Relaxed structures: ScHf2N3

In ScHf2N3, one Hf atom in 8 was replaced by V, Zr or Bi. All runs used one cell of 24 atoms, in which the atoms and the lattice relaxed.

V substituting for Hf in ScHf2N3 (P-3m1), 1 in 8, spin-polarized, relaxed in r2SCAN:
{"group": "P3m1", "cell": {"a": 6.358, "c": 7.79}, "sites": [["Hf", "1c", "2/3", "1/3", 0.6724], ["Hf", "3d", 0.0011, 0.5005, 0.3311], ["Hf", "3d", 0.1655, 0.331, 0.6649], ["N", "1a", 0, 0, 0.8312], ["N", "1b", "1/3", "2/3", 0.4984], ["N", "1c", "2/3", "1/3", 0.1698], ["N", "3d", 0.1678, 0.3356, 0.17], ["N", "3d", 0.3353, 0.1677, 0.4995], ["N", "3d", 0.5003, 0.0005, 0.8304], ["Sc", "1b", "1/3", "2/3", 0.9971], ["Sc", "3d", 0.3295, 0.1648, 0.0035], ["V", "1a", 0, 0, 0.3331]]}

V substituting for Hf in ScHf2N3 (P-3m1), 1 in 8, spin-polarized, relaxed in PBEsol:
{"group": "P3m1", "cell": {"a": 6.313, "c": 7.722}, "sites": [["Hf", "1c", "2/3", "1/3", 0.6702], ["Hf", "3d", 0.0006, 0.5003, 0.3309], ["Hf", "3d", 0.1649, 0.3298, 0.664], ["N", "1a", 0, 0, 0.8319], ["N", "1b", "1/3", "2/3", 0.4986], ["N", "1c", "2/3", "1/3", 0.1685], ["N", "3d", 0.1659, 0.3318, 0.1703], ["N", "3d", 0.3335, 0.1668, 0.498], ["N", "3d", 0.5002, 0.0004, 0.831], ["Sc", "1b", "1/3", "2/3", 0.9982], ["Sc", "3d", 0.3287, 0.1644, 0.0041], ["V", "1a", 0, 0, 0.3375]]}

Zr substituting for Hf in ScHf2N3 (P-3m1), 1 in 8, relaxed in r2SCAN:
{"group": "P3m1", "cell": {"a": 6.395, "c": 7.824}, "sites": [["Hf", "1c", "2/3", "1/3", 0.6686], ["Hf", "3d", 0.0004, 0.5002, 0.3319], ["Hf", "3d", 0.1661, 0.3321, 0.6669], ["N", "1a", 0, 0, 0.831], ["N", "1b", "1/3", "2/3", 0.5003], ["N", "1c", "2/3", "1/3", 0.1695], ["N", "3d", 0.0001, 0.5001, 0.8302], ["N", "3d", 0.1689, 0.3377, 0.1669], ["N", "3d", 0.3388, 0.1694, 0.5023], ["Sc", "1b", "1/3", "2/3", 0.9993], ["Sc", "3d", 0.3323, 0.1661, 0.0009], ["Zr", "1a", 0, 0, 0.3339]]}

Zr substituting for Hf in ScHf2N3 (P-3m1), 1 in 8, relaxed in PBEsol:
{"group": "P3m1", "cell": {"a": 6.357, "c": 7.777}, "sites": [["Hf", "1c", "2/3", "1/3", 0.6688], ["Hf", "3d", 0.0002, 0.5001, 0.3317], ["Hf", "3d", 0.1663, 0.3326, 0.6675], ["N", "1a", 0, 0, 0.8315], ["N", "1b", "1/3", "2/3", 0.5001], ["N", "1c", "2/3", "1/3", 0.1687], ["N", "3d", 0.0001, 0.5001, 0.8311], ["N", "3d", 0.1685, 0.3369, 0.1667], ["N", "3d", 0.3374, 0.1687, 0.5019], ["Sc", "1b", "1/3", "2/3", 0.9995], ["Sc", "3d", 0.3326, 0.1663, 0.0006], ["Zr", "1a", 0, 0, 0.333]]}

Bi substituting for Hf in ScHf2N3 (P-3m1), 1 in 8, relaxed in r2SCAN:
{"group": "P3m1", "cell": {"a": 6.469, "c": 7.896}, "sites": [["Bi", "1a", 0, 0, 0.3164], ["Hf", "1c", "2/3", "1/3", 0.6778], ["Hf", "3d", 0.0007, 0.5004, 0.3348], ["Hf", "3d", 0.1675, 0.335, 0.6699], ["N", "1a", 0, 0, 0.8312], ["N", "1b", "1/3", "2/3", 0.5008], ["N", "1c", "2/3", "1/3", 0.1722], ["N", "3d", 0.0009, 0.5004, 0.831], ["N", "3d", 0.1769, 0.3538, 0.164], ["N", "3d", 0.3498, 0.1749, 0.5082], ["Sc", "1b", "1/3", "2/3", 0.9917], ["Sc", "3d", 0.3391, 0.1695, 0.9953]]}

Bi substituting for Hf in ScHf2N3 (P-3m1), 1 in 8, relaxed in PBEsol:
{"group": "P3m1", "cell": {"a": 6.43, "c": 7.848}, "sites": [["Bi", "1a", 0, 0, 0.3174], ["Hf", "1c", "2/3", "1/3", 0.6779], ["Hf", "3d", 0.0007, 0.5003, 0.3343], ["Hf", "3d", 0.1674, 0.3348, 0.67], ["N", "1a", 0, 0, 0.8321], ["N", "1b", "1/3", "2/3", 0.501], ["N", "1c", "2/3", "1/3", 0.1711], ["N", "3d", 0.0007, 0.5003, 0.8318], ["N", "3d", 0.1771, 0.3542, 0.1628], ["N", "3d", 0.3491, 0.1745, 0.5082], ["Sc", "1b", "1/3", "2/3", 0.9913], ["Sc", "3d", 0.3387, 0.1694, 0.9959]]}
